Relaxed structures: BaSrLaFeO6

In BaSrLaFeO6, every La atom was replaced by Sc, Y, Ce or Lu. Each began in the structure of BaSrLaFeO6, and the atoms and the lattice relaxed within its symmetry.

BaSrLaFeO6 (F-43m), spin-polarized, not the ground state, unstable to distortion according to a learned potential, relaxed in PBEsol (VASP):
{"group": "F-43m", "cell": {"a": 8.279}, "sites": [["Ba", "4c", 0.25, 0.25, 0.25], ["Fe", "4b", 0, 0, 0.5], ["La", "4a", 0, 0, 0], ["O", "24f", 0, 0, 0.2766], ["Sr", "4d", 0.25, 0.25, 0.75]]}

BaSrLaFeO6 (F-43m), spin-polarized, not the ground state, unstable to distortion according to a learned potential, relaxed in TM (VASP):
{"group": "F-43m", "cell": {"a": 8.331}, "sites": [["Ba", "4c", 0.25, 0.25, 0.25], ["Fe", "4b", 0, 0, 0.5], ["La", "4a", 0, 0, 0], ["O", "24f", 0, 0, 0.2767], ["Sr", "4d", 0.25, 0.25, 0.75]]}

BaSrScFeO6 (F-43m), spin-polarized, relaxed in r2SCAN (VASP):
{"group": "F-43m", "cell": {"a": 7.919}, "sites": [["Ba", "4c", 0.25, 0.25, 0.25], ["Fe", "4b", 0, 0, 0.5], ["O", "24f", 0, 0, 0.2642], ["Sc", "4a", 0, 0, 0], ["Sr", "4d", 0.25, 0.25, 0.75]]}

BaSrScFeO6 (F-43m), spin-polarized, relaxed in TM (VASP):
{"group": "F-43m", "cell": {"a": 7.922}, "sites": [["Ba", "4c", 0.25, 0.25, 0.25], ["Fe", "4b", 0, 0, 0.5], ["O", "24f", 0, 0, 0.2639], ["Sc", "4a", 0, 0, 0], ["Sr", "4d", 0.25, 0.25, 0.75]]}

BaSrYFeO6 (F-43m), spin-polarized, relaxed in r2SCAN (VASP):
{"group": "F-43m", "cell": {"a": 8.12}, "sites": [["Ba", "4c", 0.25, 0.25, 0.25], ["Fe", "4b", 0, 0, 0.5], ["O", "24f", 0, 0, 0.2709], ["Sr", "4d", 0.25, 0.25, 0.75], ["Y", "4a", 0, 0, 0]]}

BaSrCeFeO6 (F-43m), spin-polarized, unstable to distortion according to a learned potential, relaxed in PBEsol (VASP):
{"group": "F-43m", "cell": {"a": 8.136}, "sites": [["Ba", "4c", 0.25, 0.25, 0.25], ["Ce", "4a", 0, 0, 0], ["Fe", "4b", 0, 0, 0.5], ["O", "24f", 0, 0, 0.2692], ["Sr", "4d", 0.25, 0.25, 0.75]]}

BaSrCeFeO6 (F-43m), spin-polarized, unstable to distortion according to a learned potential, relaxed in r2SCAN (VASP):
{"group": "F-43m", "cell": {"a": 8.186}, "sites": [["Ba", "4c", 0.25, 0.25, 0.25], ["Ce", "4a", 0, 0, 0], ["Fe", "4b", 0, 0, 0.5], ["O", "24f", 0, 0, 0.2693], ["Sr", "4d", 0.25, 0.25, 0.75]]}

BaSrCeFeO6 (F-43m), spin-polarized, unstable to distortion according to a learned potential, relaxed in TM (VASP):
{"group": "F-43m", "cell": {"a": 8.187}, "sites": [["Ba", "4c", 0.25, 0.25, 0.25], ["Ce", "4a", 0, 0, 0], ["Fe", "4b", 0, 0, 0.5], ["O", "24f", 0, 0, 0.2691], ["Sr", "4d", 0.25, 0.25, 0.75]]}

BaSrLuFeO6 (F-43m), spin-polarized, relaxed in r2SCAN (VASP):
{"group": "F-43m", "cell": {"a": 8.057}, "sites": [["Ba", "4c", 0.25, 0.25, 0.25], ["Fe", "4b", 0, 0, 0.5], ["Lu", "4a", 0, 0, 0], ["O", "24f", 0, 0, 0.2685], ["Sr", "4d", 0.25, 0.25, 0.75]]}

BaSrLuFeO6 (F-43m), spin-polarized, relaxed in TM (VASP):
{"group": "F-43m", "cell": {"a": 8.055}, "sites": [["Ba", "4c", 0.25, 0.25, 0.25], ["Fe", "4b", 0, 0, 0.5], ["Lu", "4a", 0, 0, 0], ["O", "24f", 0, 0, 0.2682], ["Sr", "4d", 0.25, 0.25, 0.75]]}

BaSrScFeO6 (F-43m), held on the lattice of BaSrLaFeO6, spin-polarized, relaxed in PBEsol (VASP):
{"group": "F-43m", "cell": {"a": 8.279}, "sites": [["Ba", "4c", 0.25, 0.25, 0.25], ["Fe", "4b", 0, 0, 0.5], ["O", "24f", 0, 0, 0.2654], ["Sc", "4a", 0, 0, 0], ["Sr", "4d", 0.25, 0.25, 0.75]]}

BaSrScFeO6 (F-43m), held on the lattice of BaSrLaFeO6, spin-polarized, relaxed in r2SCAN (VASP):
{"group": "F-43m", "cell": {"a": 8.333}, "sites": [["Ba", "4c", 0.25, 0.25, 0.25], ["Fe", "4b", 0, 0, 0.5], ["O", "24f", 0, 0, 0.2656], ["Sc", "4a", 0, 0, 0], ["Sr", "4d", 0.25, 0.25, 0.75]]}

BaSrScFeO6 (F-43m), held on the lattice of BaSrLaFeO6, spin-polarized, relaxed in TM (VASP):
{"group": "F-43m", "cell": {"a": 8.331}, "sites": [["Ba", "4c", 0.25, 0.25, 0.25], ["Fe", "4b", 0, 0, 0.5], ["O", "24f", 0, 0, 0.2655], ["Sc", "4a", 0, 0, 0], ["Sr", "4d", 0.25, 0.25, 0.75]]}
